Relaxed structures: Ba2MgF6

One point defect at a time was put into Ba2MgF6: Li interstitial; O interstitial. The perfect cell has 27 atoms. Its lattice was held, and the atoms relaxed.

Ba2MgF6 (P-3m1), relaxed in r2SCAN:
{"group": "P-3m1", "cell": {"a": 5.747, "c": 4.491}, "sites": [["Ba", "2d", "1/3", "2/3", 0.7283], ["F", "6i", 0.1695, 0.3391, 0.2316], ["Mg", "1a", 0, 0, 0]]}

Ba2MgF6 (P-3m1), relaxed in PBEsol:
{"group": "P-3m1", "cell": {"a": 5.731, "c": 4.442}, "sites": [["Ba", "2d", "1/3", "2/3", 0.7296], ["F", "6i", 0.1708, 0.3416, 0.2329], ["Mg", "1a", 0, 0, 0]]}

Ba2MgF6 (P-3m1), relaxed in r2SCAN+D3(BJ)-ATM:
{"group": "P-3m1", "cell": {"a": 5.73, "c": 4.478}, "sites": [["Ba", "2d", "1/3", "2/3", 0.2716], ["F", "6i", 0.1696, 0.3392, 0.7678], ["Mg", "1a", 0, 0, 0]]}

A neutral Li interstitial in Ba2MgF6 (P-3m1), 27-atom cell, spin-polarized, relaxed in r2SCAN:
{"group": "R-3", "cell": {"a": 9.954, "c": 13.474}, "sites": [["Ba", "18f", 0.0007, 0.3304, 0.9091], ["F", "18f", 0.001, 0.8449, 0.5876], ["F", "18f", 0.003, 0.8282, 0.2524], ["F", "18f", 0.003, 0.171, 0.0775], ["Li", "3b", 0, 0, 0.5], ["Mg", "3a", 0, 0, 0], ["Mg", "6c", 0, 0, 0.3156]]}

A neutral Li interstitial in Ba2MgF6 (P-3m1), 27-atom cell, spin-polarized, relaxed in PBEsol:
{"group": "R-3", "cell": {"a": 9.926, "c": 13.326}, "sites": [["Ba", "18f", 0.0001, 0.6699, 0.0903], ["F", "18f", 0.0013, 0.8439, 0.588], ["F", "18f", 0.0031, 0.8261, 0.2514], ["F", "18f", 0.0034, 0.1727, 0.078], ["Li", "3b", 0, 0, 0.5], ["Mg", "3a", 0, 0, 0], ["Mg", "6c", 0, 0, 0.3136]]}

A neutral Li interstitial in Ba2MgF6 (P-3m1), 27-atom cell, spin-polarized, relaxed in r2SCAN+D3(BJ)-ATM:
{"group": "R-3", "cell": {"a": 9.925, "c": 13.434}, "sites": [["Ba", "18f", 0.0007, 0.3306, 0.9093], ["F", "18f", 0.0011, 0.8448, 0.5876], ["F", "18f", 0.003, 0.1711, 0.0778], ["F", "18f", 0.0032, 0.8282, 0.2523], ["Li", "3b", 0, 0, 0.5], ["Mg", "3a", 0, 0, 0], ["Mg", "6c", 0, 0, 0.3155]]}

A neutral O interstitial in Ba2MgF6 (P-3m1), 27-atom cell, relaxed in r2SCAN:
28
Lattice="5.7469 0 4.4913 -2.8735 4.977 4.4913 -2.8735 -4.977 4.4913" pbc="T T T"
Mg -0.101 0.093 0.214
F -1.463 -0.801 3.474
F 1.436 -0.801 3.475
F -0.003 1.773 3.543
Mg -0.003 0.052 4.518
F 0.013 -1.659 5.544
F -1.485 0.883 5.544
F 1.434 0.781 5.622
F -2.965 3.313 5.601
F -1.464 -4.04 5.692
Ba -2.726 -1.651 5.719
F 4.229 0.958 5.689
Ba 2.815 -1.676 5.773
Ba 0.004 3.322 5.811
Ba -0.011 -3.316 7.828
F -1.452 -0.724 7.848
Ba -2.849 1.738 7.774
Ba 2.771 1.557 7.855
F 2.798 -3.247 8.043
F 1.444 -0.844 8.043
F -0.021 1.716 7.998
F 1.334 4.231 8.095
O -4.172 -0.513 8.274
Mg -0.059 -0.001 9.015
F -0.308 -1.755 9.886
F -1.498 0.85 10.064
F 1.395 0.878 10.071
F 0.907 -1.116 11.624

A neutral O interstitial in Ba2MgF6 (P-3m1), 27-atom cell, relaxed in PBEsol:
28
Lattice="5.7306 0 4.442 -2.8653 4.9629 4.442 -2.8653 -4.9629 4.442" pbc="T T T"
Mg -0.108 0.098 0.213
F -1.475 -0.79 3.424
F 1.427 -0.827 3.417
F 0.051 1.785 3.511
Mg 0.004 0.05 4.462
F 0.004 -1.666 5.487
F -1.48 0.903 5.475
F -2.984 3.288 5.531
F -1.435 -4.033 5.624
F 1.471 0.735 5.566
F 4.233 1.01 5.643
Ba -2.691 -1.654 5.653
Ba 2.8 -1.684 5.702
Ba -0.015 3.322 5.739
Ba -2.842 1.723 7.686
Ba -0.005 -3.307 7.758
F -1.463 -0.698 7.752
Ba 2.747 1.533 7.774
F 2.796 -3.219 7.945
F -0.001 1.72 7.901
F 1.441 -0.863 7.974
F 1.296 4.25 8.006
O -4.165 -0.506 8.177
Mg -0.063 -0.002 8.929
F -0.361 -1.762 9.794
F -1.499 0.875 9.961
F 1.4 0.877 9.975
F 0.917 -1.156 11.487

A neutral O interstitial in Ba2MgF6 (P-3m1), 27-atom cell, relaxed in r2SCAN+D3(BJ)-ATM:
28
Lattice="5.7304 0 4.4781 -2.8652 4.9627 4.4781 -2.8652 -4.9627 4.4781" pbc="T T T"
Mg -0.098 0.092 0.212
F -1.459 -0.8 3.462
F 1.433 -0.797 3.465
F -0.009 1.768 3.529
Mg -0.004 0.052 4.505
F 0.013 -1.654 5.532
F -1.482 0.88 5.531
F 1.429 0.781 5.608
F -2.951 3.303 5.587
F -1.458 -4.028 5.677
Ba -2.722 -1.644 5.705
F 4.217 0.954 5.672
Ba 2.808 -1.669 5.757
Ba 0.002 3.312 5.794
Ba -0.01 -3.307 7.803
F -1.447 -0.725 7.825
Ba 2.764 1.557 7.833
Ba -2.841 1.734 7.755
F 2.794 -3.239 8.015
F 1.442 -0.842 8.018
F -0.022 1.712 7.973
F 1.33 4.214 8.07
O -4.156 -0.517 8.243
Mg -0.058 -0.002 8.989
F -0.306 -1.755 9.857
F -1.494 0.846 10.038
F 1.394 0.878 10.042
F 0.89 -1.102 11.582
